Relaxed structures: NiAgCu2

In NiAgCu2, every Cu atom was replaced by Ru or Ir. Each began in the structure of NiAgCu2, and the atoms and the lattice relaxed within its symmetry.

NiAgRu2 (P4/mmm), relaxed in LDA (VASP):
{"group": "P4/mmm", "cell": {"a": 3.623, "c": 3.996}, "sites": [["Ag", "1c", 0.5, 0.5, 0], ["Ni", "1a", 0, 0, 0], ["Ru", "2e", 0, 0.5, 0.5]]}

NiAgRu2 (P4/mmm), relaxed in r2SCAN (our DFT code):
{"group": "P4/mmm", "cell": {"a": 3.657, "c": 4.081}, "sites": [["Ag", "1c", 0.5, 0.5, 0], ["Ni", "1a", 0, 0, 0], ["Ru", "2e", 0, 0.5, 0.5]]}

NiAgIr2 (P4/mmm), relaxed in LDA (VASP):
{"group": "P4/mmm", "cell": {"a": 3.731, "c": 3.898}, "sites": [["Ag", "1c", 0.5, 0.5, 0], ["Ir", "2e", 0, 0.5, 0.5], ["Ni", "1a", 0, 0, 0]]}

NiAgIr2 (P4/mmm), relaxed in r2SCAN (our DFT code):
{"group": "P4/mmm", "cell": {"a": 3.763, "c": 3.96}, "sites": [["Ag", "1c", 0.5, 0.5, 0], ["Ir", "2e", 0, 0.5, 0.5], ["Ni", "1a", 0, 0, 0]]}

NiAgIr2 (P4/mmm), held on the lattice of NiAgCu2, spin-polarized, relaxed in PBEsol (our DFT code):
{"group": "P4/mmm", "cell": {"a": 3.72, "c": 3.584}, "sites": [["Ag", "1c", 0.5, 0.5, 0], ["Ir", "2e", 0, 0.5, 0.5], ["Ni", "1a", 0, 0, 0]]}

NiAgIr2 (P4/mmm), held on the lattice of NiAgCu2, spin-polarized, relaxed in LDA (VASP):
{"group": "P4/mmm", "cell": {"a": 3.681, "c": 3.542}, "sites": [["Ag", "1c", 0.5, 0.5, 0], ["Ir", "2e", 0, 0.5, 0.5], ["Ni", "1a", 0, 0, 0]]}

NiAgIr2 (P4/mmm), held on the lattice of NiAgCu2, spin-polarized, relaxed in r2SCAN (our DFT code):
{"group": "P4/mmm", "cell": {"a": 3.742, "c": 3.6}, "sites": [["Ag", "1c", 0.5, 0.5, 0], ["Ir", "2e", 0, 0.5, 0.5], ["Ni", "1a", 0, 0, 0]]}
